Relaxed structures: CuI

A uniaxial stress strained CuI along [0001]. Positive strain is tensile. The atoms and the rest of the lattice relaxed, so that the only stress is the imposed one.

CuI (P63mc), relaxed in AM05 (Quantum ESPRESSO) (doubtful):
{"group": "P6_3mc", "cell": {"a": 4.201, "c": 6.913}, "sites": [["Cu", "2b", "1/3", "2/3", 0.6261], ["I", "2b", "1/3", "2/3", 0.9989]]}

CuI (P63mc), relaxed in LDA (SIESTA):
{"group": "P6_3mc", "cell": {"a": 4.138, "c": 6.824}, "sites": [["Cu", "2b", "1/3", "2/3", 0.6265], ["I", "2b", "1/3", "2/3", 0.9985]]}

CuI (P63mc), +1% uniaxial strain along [0001], relaxed in PBE (VASP):
{"group": "P6_3mc", "cell": {"a": 4.277, "c": 7.129}, "sites": [["Cu", "2b", "1/3", "2/3", 0.6273], ["I", "2b", "1/3", "2/3", 0.9977]]}

CuI (P63mc), +1% uniaxial strain along [0001], relaxed in AM05 (Quantum ESPRESSO) (doubtful):
{"group": "P6_3mc", "cell": {"a": 4.19, "c": 6.979}, "sites": [["Cu", "2b", "1/3", "2/3", 0.6274], ["I", "2b", "1/3", "2/3", 0.9976]]}

CuI (P63mc), +1% uniaxial strain along [0001], relaxed in MS2 (GPAW):
{"group": "P6_3mc", "cell": {"a": 4.209, "c": 7.028}, "sites": [["Cu", "2b", "1/3", "2/3", 0.6279], ["I", "2b", "1/3", "2/3", 0.9971]]}

CuI (P63mc), +1% uniaxial strain along [0001], relaxed in LDA (SIESTA):
{"group": "P6_3mc", "cell": {"a": 4.123, "c": 6.893}, "sites": [["Cu", "2b", "1/3", "2/3", 0.6281], ["I", "2b", "1/3", "2/3", 0.9969]]}

CuI (P63mc), +2% uniaxial strain along [0001], relaxed in PBE (VASP):
{"group": "P6_3mc", "cell": {"a": 4.266, "c": 7.2}, "sites": [["Cu", "2b", "1/3", "2/3", 0.6285], ["I", "2b", "1/3", "2/3", 0.9965]]}

CuI (P63mc), +2% uniaxial strain along [0001], relaxed in AM05 (Quantum ESPRESSO) (doubtful):
{"group": "P6_3mc", "cell": {"a": 4.18, "c": 7.048}, "sites": [["Cu", "2b", "1/3", "2/3", 0.6286], ["I", "2b", "1/3", "2/3", 0.9964]]}

CuI (P63mc), +2% uniaxial strain along [0001], relaxed in MS2 (GPAW):
{"group": "P6_3mc", "cell": {"a": 4.197, "c": 7.098}, "sites": [["Cu", "2b", "1/3", "2/3", 0.6293], ["I", "2b", "1/3", "2/3", 0.9957]]}

CuI (P63mc), +2% uniaxial strain along [0001], relaxed in LDA (SIESTA):
{"group": "P6_3mc", "cell": {"a": 4.11, "c": 6.961}, "sites": [["Cu", "2b", "1/3", "2/3", 0.6296], ["I", "2b", "1/3", "2/3", 0.9954]]}

CuI (P63mc), +3% uniaxial strain along [0001], relaxed in PBE (VASP) (doubtful):
{"group": "P6_3mc", "cell": {"a": 4.256, "c": 7.27}, "sites": [["Cu", "2b", "1/3", "2/3", 0.6296], ["I", "2b", "1/3", "2/3", 0.9954]]}

CuI (P63mc), +3% uniaxial strain along [0001], relaxed in AM05 (Quantum ESPRESSO) (doubtful):
{"group": "P6_3mc", "cell": {"a": 4.166, "c": 7.117}, "sites": [["Cu", "2b", "1/3", "2/3", 0.6299], ["I", "2b", "1/3", "2/3", 0.9951]]}

CuI (P63mc), +3% uniaxial strain along [0001], relaxed in MS2 (GPAW):
{"group": "P6_3mc", "cell": {"a": 4.185, "c": 7.167}, "sites": [["Cu", "2b", "1/3", "2/3", 0.6306], ["I", "2b", "1/3", "2/3", 0.9944]]}

CuI (P63mc), +3% uniaxial strain along [0001], relaxed in LDA (SIESTA):
{"group": "P6_3mc", "cell": {"a": 4.097, "c": 7.03}, "sites": [["Cu", "2b", "1/3", "2/3", 0.6311], ["I", "2b", "1/3", "2/3", 0.9939]]}

CuI (P63mc), +3% uniaxial strain along [0001], other dimensions held, relaxed in PBE (VASP):
{"group": "P6_3mc", "cell": {"a": 4.288, "c": 7.27}, "sites": [["Cu", "2b", "1/3", "2/3", 0.6286], ["I", "2b", "1/3", "2/3", 0.9964]]}

CuI (P63mc), +3% uniaxial strain along [0001], other dimensions held, relaxed in AM05 (Quantum ESPRESSO) (doubtful):
{"group": "P6_3mc", "cell": {"a": 4.199, "c": 7.117}, "sites": [["Cu", "2b", "1/3", "2/3", 0.6289], ["I", "2b", "1/3", "2/3", 0.9961]]}

CuI (P63mc), +3% uniaxial strain along [0001], other dimensions held, relaxed in MS2 (GPAW):
{"group": "P6_3mc", "cell": {"a": 4.22, "c": 7.167}, "sites": [["Cu", "2b", "1/3", "2/3", 0.6295], ["I", "2b", "1/3", "2/3", 0.9955]]}

CuI (P63mc), +3% uniaxial strain along [0001], other dimensions held, relaxed in LDA (SIESTA):
{"group": "P6_3mc", "cell": {"a": 4.138, "c": 7.03}, "sites": [["Cu", "2b", "1/3", "2/3", 0.6298], ["I", "2b", "1/3", "2/3", 0.9952]]}
